Relaxed structures: Hf5Ru4In

Films of Hf5Ru4In with (110) faces were cut to different thicknesses. Each has the bulk's composition, and bare surfaces. Indices refer to the conventional cell of the ordered crystal (P4/mmm). The in-plane lattice was held at the bulk's, and all atoms relaxed.

The (110) surface of Hf5Ru4In (P4/mmm), 4.5 Å film, relaxed in r2SCAN:
20
Lattice="17.6386 0 0 0 4.5103 0 0 0 15.2484" pbc="T T F"
In 8.819 0 6.508
Hf 0 2.255 6.497
Hf 3.231 2.255 6.498
Hf 6.407 2.255 6.525
Hf 11.232 2.255 6.525
Hf 14.407 2.255 6.498
Ru 1.621 0 6.641
Ru 4.902 0 6.648
Ru 12.736 0 6.648
Ru 16.018 0 6.641
Ru 1.621 2.255 8.607
Ru 4.902 2.255 8.601
Ru 12.736 2.255 8.601
Ru 16.018 2.255 8.607
Hf 6.407 0 8.724
Hf 11.232 0 8.724
In 8.819 2.255 8.74
Hf 0 0 8.752
Hf 3.231 0 8.75
Hf 14.407 0 8.75

The (110) surface of Hf5Ru4In (P4/mmm), 4.5 Å film, relaxed in PBEsol:
20
Lattice="17.2981 0 0 0 4.4968 0 0 0 15.2484" pbc="T T F"
In 8.649 0 6.492
Hf 0 2.248 6.501
Hf 3.195 2.248 6.501
Hf 6.338 2.248 6.524
Hf 10.96 2.248 6.524
Hf 14.103 2.248 6.501
Ru 1.603 0 6.651
Ru 4.842 0 6.656
Ru 12.456 0 6.656
Ru 15.695 0 6.651
Ru 1.603 2.248 8.598
Ru 4.842 2.248 8.593
Ru 12.456 2.248 8.593
Ru 15.695 2.248 8.598
Hf 0 0 8.748
Hf 3.195 0 8.748
Hf 6.338 0 8.725
Hf 10.96 0 8.725
Hf 14.103 0 8.748
In 8.649 2.248 8.757

The (110) surface of Hf5Ru4In (P4/mmm), 6.7 Å film, relaxed in r2SCAN:
30
Lattice="17.6386 0 0 0 4.5103 0 0 0 17.4969" pbc="T T F"
In 8.819 0 6.347
Hf 0 2.255 6.444
Hf 3.245 2.255 6.442
Hf 14.393 2.255 6.442
Hf 6.425 2.255 6.452
Hf 11.214 2.255 6.452
Ru 1.636 0 6.602
Ru 4.952 0 6.644
Ru 12.687 0 6.644
Ru 16.003 0 6.602
Hf 0 0 8.748
Hf 3.253 0 8.748
Hf 6.529 0 8.748
Hf 11.11 0 8.748
Hf 14.385 0 8.748
Ru 1.642 2.255 8.748
Ru 4.956 2.255 8.748
In 8.819 2.255 8.748
Ru 12.682 2.255 8.748
Ru 15.997 2.255 8.748
Ru 1.636 0 10.895
Ru 4.952 0 10.853
Ru 12.687 0 10.853
Ru 16.003 0 10.895
Hf 6.425 2.255 11.045
Hf 11.214 2.255 11.045
Hf 0 2.255 11.053
Hf 3.245 2.255 11.054
Hf 14.393 2.255 11.054
In 8.819 0 11.15

The (110) surface of Hf5Ru4In (P4/mmm), 6.7 Å film, relaxed in PBEsol:
30
Lattice="17.2981 0 0 0 4.4968 0 0 0 17.4969" pbc="T T F"
In 8.649 0 6.325
Hf 0 2.248 6.458
Hf 3.206 2.248 6.461
Hf 6.353 2.248 6.459
Hf 10.945 2.248 6.459
Hf 14.092 2.248 6.461
Ru 1.618 0 6.614
Ru 15.68 0 6.614
Ru 4.893 0 6.652
Ru 12.406 0 6.652
Hf 0 0 8.748
Hf 3.219 0 8.748
Hf 6.47 0 8.748
Hf 10.828 0 8.748
Hf 14.079 0 8.748
Ru 1.624 2.248 8.748
Ru 4.907 2.248 8.748
In 8.649 2.248 8.748
Ru 12.391 2.248 8.748
Ru 15.674 2.248 8.748
Ru 4.893 0 10.845
Ru 12.406 0 10.845
Ru 1.618 0 10.882
Ru 15.68 0 10.882
Hf 0 2.248 11.039
Hf 3.206 2.248 11.036
Hf 6.353 2.248 11.038
Hf 10.945 2.248 11.038
Hf 14.092 2.248 11.036
In 8.649 0 11.172
